Crystal record: Hg2Ni2OF6 (Fd-3m)

The starting structure is Materials Project mp-504704.

Method
VASP relaxed the atoms and the lattice in PBE+U, with PBE PAW potentials (O, F, Ni_pv, Hg), a 520 eV cutoff, Gaussian smearing of 0.05 eV, U = 6.2 eV on Ni d and 4×4×4 k-points along the computed cell's own vectors. r2SCAN was run once at that geometry, with no U, from the same starting spins. The spins are collinear and spin–orbit coupling is left out, so no moment has an orbital part. An atom's moment is the part within a sphere round it, so the atoms' moments needn't add up to the cell's. In a test, such moments on V to Ni lay typically 0.2 to 0.4 μB from measured ordered moments. In a test, a search of spin orders like the one below ended with antiparallel spins for three in four known antiferromagnets, and with parallel ones for seven in eight ferromagnets.

Computing times, on virtual CPUs of a shared server
Method | k-points | Work | Runs | Total CPU time
PBE+U (VASP) | 4×4×4 | 1 cell of 22 atoms, relaxed | 5 | 4.6 h
r2SCAN (VASP) | 4×4×4 | 1 cell of 22 atoms, fixed geometry | 1 | 91 min
A total includes any relaxation, mostly from another method's geometry, and further runs for band edges, spin states, other properties or references, whose cells and meshes can differ.

The PBE+U formation energy is against the pure elements, each relaxed by the same method but with no U on Ni. It includes the fitted corrections of Wang et al. (2021) that the Materials Project uses: −0.687 eV for each O, −0.462 eV for each F and −2.541 eV for each Ni. In a test on known compounds, such values lay typically 0.05 eV per atom from measured enthalpies, and over 0.18 in one case of ten. It doesn't show whether the crystal is stable against other compounds.

Structure
The crystal is cubic (Fd-3m). Its 22-atom cell in POSCAR format:
Hg2Ni2OF6
1.0
0 5.2544 5.2544
5.2544 0 5.2544
5.2544 5.2544 0
O F Ni Hg
2 12 4 4
Direct
0.75 0.75 0.75
0.5 0.5 0.5
0.1978 0.8022 0.1978
0.4478 0.4478 0.0522
0.0522 0.0522 0.4478
0.4478 0.0522 0.4478
0.4478 0.0522 0.0522
0.0522 0.4478 0.4478
0.8022 0.1978 0.1978
0.8022 0.8022 0.1978
0.1978 0.1978 0.8022
0.1978 0.8022 0.8022
0.0522 0.4478 0.0522
0.8022 0.1978 0.8022
0.625 0.125 0.125
0.125 0.625 0.125
0.125 0.125 0.625
0.125 0.125 0.125
0.625 0.625 0.125
0.625 0.625 0.625
0.125 0.625 0.625
0.625 0.125 0.625

Spin moments in μB, in the same order of atoms:
PBE+U: 0.00 0.00 0.00 0.04 −0.04 0.00 0.00 0.00 0.00 0.04 −0.04 0.00 0.00 0.00 1.84 1.84 −1.84 −1.84 0.00 0.00 0.00 0.00
r2SCAN: 0.00 0.00 0.00 0.07 −0.07 0.00 0.00 0.00 0.00 0.07 −0.07 0.00 0.00 0.00 1.76 1.76 −1.76 −1.76 0.00 0.00 0.00 0.00

Results
Property | Method and value
Net spin moment of the 22-atom cell | PBE+U gives 0.00 μB, r2SCAN gives 0.00 μB
Formation energy | PBE+U gives −1.908 eV/atom
Volume | PBE+U gives 13.19 Å³ per atom

In PBE+U the state given has antiparallel spins that cancel, and a gap at the computed k-points. Its spins started with sizes of 3 μB on Ni. The crystal was first relaxed from a start with parallel spins, and two other patterns of signs were then tried at that geometry. The lower lay 11 meV per atom of Ni below the first state, so it was relaxed in its turn and is the one given. The first had parallel spins, with a net moment of 8.00 μB for this cell. An order that wasn't tried may lie lower. The relaxation kept the symmetry of the atoms and their starting spins. Any distortions of under 0.02 Å were then averaged out.

Experiment
The measured lattice constant a is 10.3264 Å (Bernard et al., 1975), while PBE+U gives 10.509 Å.